Relaxed structures: Zn2SnGeO6

The amount of Li in Zn2SnGeO6 was varied, by putting it in place of one Zn atom (3-fold site) in cells of 40 and 20 atoms. In each cell the atoms and the lattice relaxed.

Li substituting for Zn (3-fold site) in Zn2SnGeO6 (R3), 12.5% Li, spin-polarized, relaxed in LDA (VASP):
{"group": "R3", "cell": {"a": 10.223, "c": 13.645}, "sites": [["Ge", "3a", 0, 0, 0.1524], ["Ge", "9b", 0.0009, 0.5015, 0.1533], ["Li", "3a", 0, 0, 0.6297], ["O", "9b", 0.0155, 0.1684, 0.0874], ["O", "9b", 0.0163, 0.6692, 0.0852], ["O", "9b", 0.0222, 0.335, 0.5808], ["O", "9b", 0.0259, 0.8361, 0.5779], ["O", "9b", 0.1453, 0.1438, 0.2467], ["O", "9b", 0.1516, 0.4829, 0.0863], ["O", "9b", 0.1668, 0.687, 0.5787], ["O", "9b", 0.1705, 0.019, 0.753], ["Sn", "3a", 0, 0, 0.8446], ["Sn", "9b", 0.1669, 0.8318, 0.1861], ["Zn", "3a", 0, 0, 0.3668], ["Zn", "9b", 0.0018, 0.5018, 0.636], ["Zn", "9b", 0.0055, 0.5019, 0.3641]]}

Li substituting for Zn (3-fold site) in Zn2SnGeO6 (R3), 25% Li, spin-polarized, relaxed in LDA (VASP):
20
Lattice="2.5502 -4.417 0 2.5502 4.417 0 -2.5502 -1.4723 9.0708" pbc="T T T"
Zn 2.55 -1.472 0.402
O 1.484 -2.952 1.169
O 1.802 0.191 1.169
O 1.815 2.761 1.169
Sn 0 0 2.103
Ge 2.55 1.472 2.444
O 0.718 -1.496 3.35
O 3.446 0.127 3.35
O 0.937 1.369 3.35
Zn 2.55 -1.472 4.177
Li 0 0 5.007
O 1.856 -2.765 5.74
O -1.084 -1.427 5.74
O 1.778 -0.225 5.74
Sn 0 -2.945 6.489
Ge 2.55 -1.472 6.991
O 0.685 -4.39 7.902
O 0.909 -1.628 7.902
O 0.956 1.602 7.902
Zn 0 0 8.614
